Relaxed structures: SiTe2

Films of SiTe2 with (110) faces were cut to different thicknesses. Each has the bulk's composition, and bare surfaces. The in-plane lattice was held at the bulk's, and all atoms relaxed.

SiTe2 (I-42d), relaxed in PBEsol (GPAW):
{"group": "I-42d", "cell": {"a": 6.265, "c": 9.826}, "sites": [["Si", "4a", 0, 0, 0], ["Te", "8d", 0.2476, 0.75, 0.125]]}

The (110) surface of SiTe2 (I-42d), 6.7 Å film, relaxed in PBEsol (GPAW):
9
Lattice="6.6145 -0.0035 0 -0.6756 6.5799 0 0 0 17.4715" pbc="T T F"
Te 0.589 4.126 5.366
Te 3.609 2.618 6.613
Si 5.954 3.258 7.138
Te 3.008 6.032 8.052
Si 2.601 3.621 8.736
Te 0.244 2.971 9.42
Si 3.302 0.322 10.334
Te 3.701 2.72 10.859
Te 1.894 5.571 12.105

The (110) surface of SiTe2 (I-42d), 11.1 Å film, relaxed in PBEsol (GPAW):
15
Lattice="6.6145 -0.0035 0 -0.6756 6.5799 0 0 0 21.9142" pbc="T T F"
Te 0.344 5.537 5.9
Te 3.939 2.491 6.608
Si 6.037 3.79 7.122
Te 3.55 5.636 8.723
Te 0.513 2.365 8.846
Si 2.9 3.199 8.787
Te 3.92 2.385 10.953
Te 0.32 5.726 10.961
Si 2.723 6.496 10.957
Si 0.081 0.078 13.127
Te 0.669 2.538 13.068
Te 3.662 5.76 13.192
Si 5.751 3.474 14.792
Te 0.216 5.697 15.306
Te 4.111 2.38 16.014

The (110) surface of SiTe2 (I-42d), 15.5 Å film, relaxed in PBEsol (GPAW):
21
Lattice="6.6145 -0.0035 0 -0.6756 6.5799 0 0 0 26.3568" pbc="T T F"
Te 0.333 5.603 5.933
Te 3.937 2.536 6.603
Si 6.053 3.806 7.097
Te 3.511 5.679 8.743
Te 0.529 2.349 8.787
Si 2.901 3.231 8.791
Te 3.91 2.425 10.959
Te 0.304 5.723 10.979
Si 2.694 6.543 10.976
Te 0.609 2.417 13.172
Te 3.596 5.724 13.185
Si -0.63 6.538 13.178
Te 3.924 2.44 15.398
Si -0.296 3.231 15.381
Te 0.277 5.693 15.378
Te 0.646 2.507 17.614
Si 3.019 3.362 17.566
Te 3.656 5.811 17.569
Si 2.768 0.168 19.26
Te 3.816 2.402 19.754
Te 0.398 5.675 20.424

The (110) surface of SiTe2 (I-42d), 20.0 Å film, relaxed in PBEsol (GPAW):
27
Lattice="6.6145 -0.0035 0 -0.6756 6.5799 0 0 0 30.7994" pbc="T T F"
Te 0.319 5.561 5.899
Te 3.907 2.523 6.597
Si 6.015 3.801 7.102
Te 3.492 5.669 8.725
Te 0.494 2.362 8.811
Si 2.871 3.223 8.782
Te 3.888 2.421 10.95
Te 0.287 5.731 10.975
Si 2.682 6.538 10.961
Te 0.582 2.434 13.186
Te 3.591 5.715 13.165
Si -0.642 6.548 13.176
Te 3.921 2.439 15.421
Si -0.305 3.26 15.4
Te 0.266 5.719 15.378
Te 0.608 2.462 17.614
Si 3.004 3.258 17.623
Te 3.588 5.711 17.634
Te 3.912 2.416 19.824
Te 0.281 5.754 19.85
Si 2.676 6.532 19.839
Si 0.055 0.104 22.018
Te 0.67 2.557 21.989
Te 3.624 5.815 22.075
Si 5.739 3.494 23.697
Te 0.181 5.725 24.202
Te 4.084 2.402 24.901
